Relaxed structures: Cr3Se4

Films of Cr3Se4 with (001) faces were cut to different thicknesses. Each has the bulk's composition, and bare surfaces. The in-plane lattice was held at the bulk's, and all atoms relaxed.

Cr3Se4 (C2/m), spin-polarized, relaxed in PBEsol (GPAW):
{"group": "C2/m", "cell": {"a": 12.939, "b": 3.591, "c": 6.302, "beta": 117.28}, "sites": [["Cr", "2d", 0, 0.5, 0.5], ["Cr", "4i", 0.2386, 0, 0.2179], ["Se", "4i", 0.1193, 0.5, 0.9498], ["Se", "4i", 0.1332, 0, 0.4752]]}

The (001) surface of Cr3Se4 (C2/m), 11.2 Å film, spin-polarized, relaxed in PBEsol (GPAW):
14
Lattice="3.5906 0 0 -1.7953 6.4693 0 0 0 23.6401" pbc="T T F"
Se 0 4.676 6.6
Cr 0 2.558 7.604
Se 0 0.374 8.844
Cr 0 5.075 8.979
Se 1.795 3.262 9.21
Cr 1.795 1.139 10.599
Se 0 5.282 11.524
Se 0 1.879 12.116
Cr 1.795 6.022 13.041
Se 1.795 3.899 14.431
Cr 0 2.086 14.661
Se 1.795 0.318 14.796
Cr 0 4.603 16.036
Se 0 2.485 17.04

The (001) surface of Cr3Se4 (C2/m), 16.8 Å film, spin-polarized, relaxed in PBEsol (GPAW):
21
Lattice="3.5906 0 0 -1.7953 6.4693 0 0 0 29.2413" pbc="T T F"
Se 0 4.687 6.603
Cr 0 2.569 7.606
Se 0 0.38 8.837
Cr 0 5.083 8.983
Se 1.795 3.269 9.209
Cr 1.795 1.144 10.593
Se 0 5.294 11.524
Se 0 1.9 12.101
Cr 1.795 6.041 13.038
Se 1.795 3.933 14.484
Cr 0 2.136 14.621
Se 1.795 0.34 14.757
Cr 0 4.701 16.203
Se 0 2.373 17.14
Se 1.795 5.448 17.717
Cr 1.795 3.129 18.648
Se 1.795 1.004 20.032
Cr 1.795 5.659 20.258
Se 0 3.893 20.404
Cr 0 1.703 21.635
Se 1.795 6.055 22.638
